BiSbS2Br2 (P-1)

This crystal was built from SbSBr (C2/m) by replacing 50% of the Sb by Bi in an ordered pattern.

We optimised the atoms and lattice with plane-wave r2SCAN+D3(BJ) in our DFT code, keeping the symmetry. For comparison we relaxed it with the hybrid HSE06+D3(BJ) (our DFT code).

Computing times, on virtual CPUs of a shared AMD EPYC server
Method | k-points | One run
r2SCAN+D3(BJ) (our DFT code) | 5×4×4 | 1.8 min on 1 CPU
r2SCAN+D3(BJ) (VASP) | 5×4×4 | not given
LAK (VASP) | 5×4×4 | not given
DD-r2SCANH (VASP) | 3×2×2 | not given
HSE06+D3(BJ) (our DFT code) | 3×2×2 | 97 s on 1 CPU
One run is the wall time to compute the 12-atom cell from scratch, at fixed geometry with those k-points, plus any analysis of its bands, orbitals and charges, which differs between methods. One run of DD-r2SCANH (VASP) leaves out the run for its permittivity. Semilocal runs correct the energies, forces and stresses of HSE06+D3(BJ) (our DFT code) for a coarse k-mesh, and a single run's time leaves them out.

Spin-orbit coupling is left out of the properties listed below, though the crystal holds Bi and Sb. The formation energy's elemental references include the Br2 molecule and the S8 molecule. HSE06+D3(BJ) (our DFT code): In tests on layered crystals, this functional made a layer's own lattice about 1% too small, and put the layers about 3% too close. The HSE06+D3(BJ) k-mesh is coarse, which can put its gap about 0.05 eV off.

Property | Method and value
Band gap (eV) | r2SCAN+D3(BJ) gives 1.74, HSE06+D3(BJ) gives 2.07
Formation energy (eV/atom) | r2SCAN+D3(BJ) gives −0.702, HSE06+D3(BJ) gives −0.688
Volume per atom (Å³) | r2SCAN+D3(BJ) gives 27.66, HSE06+D3(BJ) gives 25.94
Bulk modulus (GPa) | HSE06+D3(BJ) gives 26

In r2SCAN+D3(BJ) the gap is indirect; the valence edge is mainly S p and Br p; the conduction edge is mainly Bi p and Sb p. Local-orbital LDA in the program CP2K disagrees on the band gap, giving 1.01 eV. rVV10 in our DFT code disagrees on the band gap, giving 1.13 eV.

At 0 K, r2SCAN+D3(BJ) finds no imaginary vibration at the zone centre. Its r2SCAN+D3(BJ) energy of mixing from SbSBr and BiSBr in the C2/m structure is −8 meV/atom.

The crystal is triclinic (P-1). Its primitive cell in POSCAR format:
BiSbS2Br2
1.0
6.0503 -1.9883 0.1355
0.8651 2.0291 6.9271
0.0002 -7.9573 -0.0456
S Br Sb Bi
4 4 2 2
Direct
0.7611 0.5748 0.2102
0.7613 0.5774 0.6983
0.2387 0.4226 0.8017
0.2389 0.4252 0.2898
0.7062 0.1444 0.8565
0.7024 0.1314 0.3584
0.2976 0.8686 0.1416
0.2938 0.8556 0.6435
0.0435 0.2785 0.0532
0.9565 0.7215 0.4468
0.0247 0.2442 0.5513
0.9753 0.7558 0.9487